Computed properties of VGa (Cmmm)

This crystal was derived from VAl (Cmmm) by replacing Al by Ga.

Method
We optimised the atoms and lattice with plane-wave r2SCAN in VASP, keeping the symmetry. For comparison we relaxed it with PBEsol (VASP).

Computing times, on virtual CPUs of a shared Intel Xeon server
Method | k-points | One run
r2SCAN (VASP) | 15×15×10 | not given
PBEsol (VASP) | 15×15×10 | not given
r2SCAN-L (VASP) | 15×15×10 | not given
LAK (VASP) | 15×15×10 | not given
HSE06 (VASP) | 12×12×8 | not given
N12-SX (VASP) | 12×12×8 | not given
RPA@r2SCAN (VASP) | n/a | not given
PBEsol+DMFT (w2dynamics) | 18×18×12 | 4.9 min on 8 CPUs
One run is the wall time to compute the 2-atom cell from scratch, at fixed geometry with those k-points, plus any analysis of its bands, orbitals and charges, which differs between methods. HSE06 (VASP) takes its exact exchange from every second k-point along each axis. N12-SX (VASP) takes its exact exchange from every second k-point along each axis. The RPA's time for a cell covers about twenty starts of its program, on the primitive cell and several k-meshes, which count as one run. DMFT's k-points and times are for primitive cells, which can have fewer atoms, and one run covers its bands and all the iterations of its loop.

To within 0.02 Å, the relaxed crystal has the higher symmetry P4/mmm. In a test of crystals so near a higher symmetry, about one in twenty had stopped over 1 meV per atom short of its minimum. The thermal expansion is from quasi-harmonic theory to first order, for the perfect crystal. Against 74 measured crystals, r2SCAN's mean coefficient was typically 10% off, and one time in ten 30% or more. PBEsol's was no worse, at 9% and 21%. The phonons were computed in supercells, with k-meshes of their own and a smearing of 0.3 eV. The heat capacity is that of harmonic phonons and any free electrons at the static lattice, with the work of expansion. Against 65 measured crystals, the heat capacity in r2SCAN or PBEsol was typically 1.5% off, and one time in ten 5% or more.

Structure
The crystal is orthorhombic (Cmmm). Its primitive cell in extended XYZ format, in Å:
2
Lattice="1.861 -1.8614 0 1.861 1.8614 0 0 0 3.9651" pbc="T T T"
Ga 1.861 0 1.983
V 0 0 0

Properties
Property | r2SCAN | PBEsol
Formation energy (eV/atom) | −0.255 | −0.226
Volume per atom (Å³) | 13.74 | 13.50
Mean linear thermal expansion coefficient at 300 K (10⁻⁶/K) | 9.84 | 10.85
Heat capacity at constant pressure at 300 K (J/(K·mol of atoms)) | 23.8 | 24.0

It has no band gap in r2SCAN, and the states at the Fermi level are mainly V d. It has none in HSE06 or N12-SX either. Dynamical mean-field theory (PBEsol+DMFT in w2dynamics; U = 4.9 eV and J = 0.64 eV on V d) describes the paramagnet at 600 K. Such results depend on U and J. The paramagnet is a Fermi liquid. It has a mass enhancement of 1.4 and no large unscreened d moment.

Stability
At 0 K, r2SCAN finds no imaginary vibration at the zone centre, though the machine-learned potential PET-OMAD-S finds almost no stiffness against one strain. The RPA's numerical error is about 5 meV per atom in a crystal with a clear gap and 15 in one without, or at times three times that, so it doesn't resolve smaller differences. In RPA@r2SCAN (VASP), at the r2SCAN geometry, this crystal's formation energy from the elements is −0.260 eV/atom.